Relaxed structures: Pd3AuZn

In Pd3AuZn, every Pd atom was replaced by Li, Ni, Cu or Ag. Each began in the structure of Pd3AuZn, and the atoms and the lattice relaxed within its symmetry.

Pd3AuZn (C2/c), relaxed in PBEsol:
{"group": "C2/c", "cell": {"a": 4.711, "b": 13.88, "c": 4.723, "beta": 106.72}, "sites": [["Au", "4e", 0, 0.1507, 0.75], ["Pd", "4e", 0, 0.0512, 0.25], ["Pd", "4e", 0, 0.2494, 0.25], ["Pd", "4e", 0, 0.4489, 0.25], ["Zn", "4e", 0, 0.3529, 0.75]]}

Pd3AuZn (C2/c), relaxed in HSE06:
{"group": "C2/c", "cell": {"a": 4.722, "b": 14.111, "c": 4.739, "beta": 104.63}, "sites": [["Au", "4e", 0, 0.1504, 0.75], ["Pd", "4e", 0, 0.0517, 0.25], ["Pd", "4e", 0, 0.2492, 0.25], ["Pd", "4e", 0, 0.4481, 0.25], ["Zn", "4e", 0, 0.3533, 0.75]]}

Li3AuZn (C2/c), relaxed in PBEsol:
{"group": "C2/c", "cell": {"a": 4.795, "b": 13.787, "c": 4.798, "beta": 112.57}, "sites": [["Au", "4e", 0, 0.1469, 0.75], ["Li", "4e", 0, 0.0526, 0.25], ["Li", "4e", 0, 0.2495, 0.25], ["Li", "4e", 0, 0.4455, 0.25], ["Zn", "4e", 0, 0.346, 0.75]]}

Li3AuZn (C2/c), relaxed in HSE06:
{"group": "C2/c", "cell": {"a": 4.842, "b": 14.06, "c": 4.844, "beta": 112.1}, "sites": [["Au", "4e", 0, 0.1463, 0.75], ["Li", "4e", 0, 0.0517, 0.25], ["Li", "4e", 0, 0.2491, 0.25], ["Li", "4e", 0, 0.4449, 0.25], ["Zn", "4e", 0, 0.346, 0.75]]}

Ni3AuZn (C2/c), relaxed in PBEsol:
{"group": "C2/c", "cell": {"a": 4.414, "b": 13.036, "c": 4.432, "beta": 107.31}, "sites": [["Au", "4e", 0, 0.1487, 0.75], ["Ni", "4e", 0, 0.0477, 0.25], ["Ni", "4e", 0, 0.2495, 0.25], ["Ni", "4e", 0, 0.4542, 0.25], ["Zn", "4e", 0, 0.3548, 0.75]]}

Ni3AuZn (C2/c), relaxed in HSE06:
{"group": "C2/c", "cell": {"a": 4.423, "b": 13.14, "c": 4.457, "beta": 106.05}, "sites": [["Au", "4e", 0, 0.1483, 0.75], ["Ni", "4e", 0, 0.0473, 0.25], ["Ni", "4e", 0, 0.2486, 0.25], ["Ni", "4e", 0, 0.4541, 0.25], ["Zn", "4e", 0, 0.3549, 0.75]]}

Cu3AuZn (C2/c), relaxed in PBEsol:
{"group": "C2/c", "cell": {"a": 4.549, "b": 13.259, "c": 4.551, "beta": 109.37}, "sites": [["Au", "4e", 0, 0.1495, 0.75], ["Cu", "4e", 0, 0.0486, 0.25], ["Cu", "4e", 0, 0.2502, 0.25], ["Cu", "4e", 0, 0.4542, 0.25], ["Zn", "4e", 0, 0.3543, 0.75]]}

Cu3AuZn (C2/c), relaxed in HSE06:
{"group": "C2/c", "cell": {"a": 4.636, "b": 13.464, "c": 4.639, "beta": 110.0}, "sites": [["Au", "4e", 0, 0.1491, 0.75], ["Cu", "4e", 0, 0.049, 0.25], ["Cu", "4e", 0, 0.2502, 0.25], ["Cu", "4e", 0, 0.4535, 0.25], ["Zn", "4e", 0, 0.3534, 0.75]]}

Ag3AuZn (C2/c), relaxed in PBEsol:
{"group": "C2/c", "cell": {"a": 4.95, "b": 14.153, "c": 4.957, "beta": 111.13}, "sites": [["Ag", "4e", 0, 0.0521, 0.25], ["Ag", "4e", 0, 0.2509, 0.25], ["Ag", "4e", 0, 0.4507, 0.25], ["Au", "4e", 0, 0.1522, 0.75], ["Zn", "4e", 0, 0.3498, 0.75]]}

Ag3AuZn (C2/c), relaxed in HSE06:
{"group": "C2/c", "cell": {"a": 5.047, "b": 14.368, "c": 5.057, "beta": 111.52}, "sites": [["Ag", "4e", 0, 0.0521, 0.25], ["Ag", "4e", 0, 0.2508, 0.25], ["Ag", "4e", 0, 0.4505, 0.25], ["Au", "4e", 0, 0.1521, 0.75], ["Zn", "4e", 0, 0.3488, 0.75]]}

Li3AuZn (C2/c), held on the lattice of Pd3AuZn, relaxed in r2SCAN:
{"group": "C2/c", "cell": {"a": 4.738, "b": 13.993, "c": 4.755, "beta": 106.16}, "sites": [["Au", "4e", 0, 0.1495, 0.75], ["Li", "4e", 0, 0.0531, 0.25], ["Li", "4e", 0, 0.2492, 0.25], ["Li", "4e", 0, 0.4433, 0.25], ["Zn", "4e", 0, 0.3457, 0.75]]}

Li3AuZn (C2/c), held on the lattice of Pd3AuZn, relaxed in PBEsol:
{"group": "C2/c", "cell": {"a": 4.71, "b": 13.881, "c": 4.723, "beta": 106.71}, "sites": [["Au", "4e", 0, 0.1493, 0.75], ["Li", "4e", 0, 0.0527, 0.25], ["Li", "4e", 0, 0.2494, 0.25], ["Li", "4e", 0, 0.4444, 0.25], ["Zn", "4e", 0, 0.346, 0.75]]}

Li3AuZn (C2/c), held on the lattice of Pd3AuZn, relaxed in HSE06:
{"group": "C2/c", "cell": {"a": 4.722, "b": 14.11, "c": 4.74, "beta": 104.64}, "sites": [["Au", "4e", 0, 0.1493, 0.75], ["Li", "4e", 0, 0.0521, 0.25], ["Li", "4e", 0, 0.2492, 0.25], ["Li", "4e", 0, 0.4443, 0.25], ["Zn", "4e", 0, 0.3457, 0.75]]}
